Computed properties of ZrTi7Si8 (Amm2)

The starting structure is that of TiSi (Pmm2), with 1/8 of the Ti replaced by Zr in one ordered arrangement.

The geometry is from PBEsol (Quantum ESPRESSO, 40 Ry cutoff) under symmetry constraints. Single-point runs followed with r2SCAN+rVV10 (VASP). Values from the machine-learned potential PET-OMAD-S follow a separate relaxation.

Computing times, on virtual CPUs of a shared server
Method | k-points | One run
PBEsol (Quantum ESPRESSO) | 9×5×5 | 4.1 min on 8 CPUs
r2SCAN+rVV10 (VASP) | 9×5×5 | not given
PET-OMAD-S | n/a | under 1 s on 1 CPU
One run is the wall time to compute the 16-atom cell from scratch, at fixed geometry with those k-points, plus any analysis of its bands, orbitals and charges, which differs between methods.

The density of states is a broadened average over interpolated bands, and can be 20% or more from the value at the Fermi level itself. The k-mesh alone can make changes of about 3% in the density of states, so its trend here is hardly resolved.

The crystal is orthorhombic (Amm2). Its primitive cell in POSCAR format:
ZrTi7Si8
1.0
0 0 3.6361
-8.6428 -0.0036 0
4.2967 -7.4991 0
Si Ti Zr
8 7 1
Direct
0 0.8828 0.1241
0 0.1241 0.8828
0.5 0.3614 0.1074
0.5 0.1074 0.3614
0 0.3359 0.598
0 0.598 0.3359
0.5 0.8195 0.557
0.5 0.557 0.8195
0 0.2489 0.2489
0.5 0.0087 0.0087
0.5 0.1923 0.7155
0 0.4595 0.9574
0.5 0.4805 0.4805
0.5 0.7155 0.1923
0 0.9574 0.4595
0 0.7451 0.7451

Property | Method and value
Formation energy (eV/atom) | PBEsol gives −0.610, PET-OMAD-S gives −0.613
Volume per atom (Å³) | PBEsol gives 14.73, PET-OMAD-S gives 14.75
Density of states within 0.4 eV of E_F (states/eV per atom) | PBEsol gives 0.59, r2SCAN+rVV10 gives 0.52

It has no band gap in PBEsol, and the states at the Fermi level are mainly Ti d.

At 0 K, PET-OMAD-S finds it unstable, with imaginary vibration at the zone centre (down to 47i cm⁻¹).